Relaxed structures: TaNbW2O8

Films of TaNbW2O8 with (010) faces were cut to different thicknesses. Each has the bulk's composition, and bare surfaces. Indices refer to the conventional cell of the ordered crystal (Cmm2). On the tetragonal axes of the simpler crystal in which Nb and Ta aren't told apart, (010) is of the type {110}. The in-plane lattice was held at the bulk's, and all atoms relaxed.

The (010) surface of TaNbW2O8 (Cmm2), 3.5 Å film, relaxed in PBEsol (VASP):
12
Lattice="6.9715 0 0 0 5.6175 0 0 0 16.073" pbc="T T F"
O 0 2.824 6.73
O 0 5.584 6.728
Ta 0 1.378 8.036
O 2.116 1.377 8.036
O 4.856 1.377 8.036
Nb 3.486 2.997 8.036
W 0 4.195 8.036
O 1.931 4.266 8.036
O 5.041 4.266 8.036
W 3.486 5.461 8.036
O 0 2.824 9.343
O 0 5.584 9.345

The (010) surface of TaNbW2O8 (Cmm2), 7.0 Å film, relaxed in PBEsol (VASP):
24
Lattice="6.9715 0 0 0 5.6175 0 0 0 19.5676" pbc="T T F"
O 0 5.607 6.325
O 0 2.835 6.406
Ta 0 1.381 7.616
W 0 4.271 7.776
O 2.033 1.377 7.938
O 4.938 1.377 7.938
O 2.06 4.244 7.947
O 4.912 4.244 7.947
W 3.486 0.035 8.384
Nb 3.486 2.768 8.407
O 0 2.858 9.27
O 0 5.518 9.337
O 3.486 5.518 10.231
O 3.486 2.858 10.297
W 0 0.035 11.183
Nb 0 2.768 11.16
O 1.452 1.377 11.63
O 5.519 1.377 11.63
O 1.426 4.244 11.621
O 5.545 4.244 11.621
W 3.486 4.271 11.791
Ta 3.486 1.381 11.951
O 3.486 2.835 13.161
O 3.486 5.607 13.243

The (010) surface of TaNbW2O8 (Cmm2), 10.5 Å film, relaxed in PBEsol (VASP):
36
Lattice="6.9715 0 0 0 5.6175 0 0 0 23.0622" pbc="T T F"
O 0 2.874 6.661
O 0 5.609 6.656
Ta 0 1.448 7.949
O 1.963 1.364 7.968
O 5.008 1.364 7.968
O 2.043 4.228 7.967
O 4.928 4.228 7.967
W 0 4.259 8.006
W 3.486 0.101 8.118
Nb 3.486 2.694 8.219
O 0 2.861 9.463
O 0 5.586 9.503
O 3.486 5.569 9.981
O 3.486 2.778 10.113
W 0 0.077 11.531
Ta 3.486 1.23 11.531
O 1.533 1.401 11.531
O 5.438 1.401 11.531
Nb 0 2.715 11.531
O 1.467 4.259 11.531
W 3.486 4.271 11.531
O 5.504 4.259 11.531
O 3.486 2.778 12.949
O 3.486 5.569 13.081
O 0 2.861 13.6
O 0 5.586 13.559
Nb 3.486 2.694 14.843
W 3.486 0.101 14.945
Ta 0 1.448 15.114
O 1.963 1.364 15.094
O 5.008 1.364 15.094
O 2.043 4.228 15.095
O 4.928 4.228 15.095
W 0 4.259 15.056
O 0 2.874 16.401
O 0 5.609 16.406
